Cubic PtZnSi from first principles

This crystal was modelled from PtCdSi (F-43m; itself made from AuAl2 by substitution) by replacing Cd by Zn.

How was it computed?
We optimised the atoms and lattice with plane-wave r2SCAN in VASP, keeping the symmetry. For comparison we relaxed it with PBEsol (VASP) and the machine-learned potential SevenNet-l3i5.

Computing times, on virtual CPUs of a shared AMD EPYC server
Method | k-points | One run
r2SCAN (VASP) | 10×10×10 | not given
r2SCAN (GPAW) | 10×10×10 | 1.7 min on 2 CPUs
PBEsol (VASP) | 10×10×10 | not given
SCAN (GPAW) | 10×10×10 | 1.6 min on 2 CPUs
SevenNet-l3i5 | n/a | under 1 s on 1 CPU
One run is the wall time to compute the 3-atom cell from scratch, at fixed geometry with those k-points, plus any analysis of its bands, orbitals and charges, which differs between methods.

The Fermi velocity is from interpolated bands, which at times puts it 10 to 20% too low. The density of states is a broadened average over interpolated bands, and can be 20% or more from the value at the Fermi level itself.

Where are the atoms?
The crystal is cubic, F-43m (No. 216), with a = 5.810 Å. Its sites are Si 4c (1/4, 1/4, 1/4); Zn 4d (1/4, 1/4, 3/4); Pt 4a (0, 0, 0).

What does the calculation predict?
Property | r2SCAN | PBEsol | SevenNet-l3i5
Formation energy (eV/atom) | −0.461 | −0.441 | −0.440
Volume per atom (Å³) | 16.34 | 16.18 | 16.96
Density of states at E_F (states/eV per atom) | 0.37 | 0.39 | n/a
Highest phonon at Γ (cm⁻¹) | n/a | 242 | 185
Mean Fermi velocity (10⁵ m/s) | 10.6 | 10.2 | n/a

It has no band gap in r2SCAN.

What is known of its stability?
At 0 K, PBEsol finds no imaginary vibration at the zone centre, though SevenNet-l3i5 finds almost no stiffness against one strain.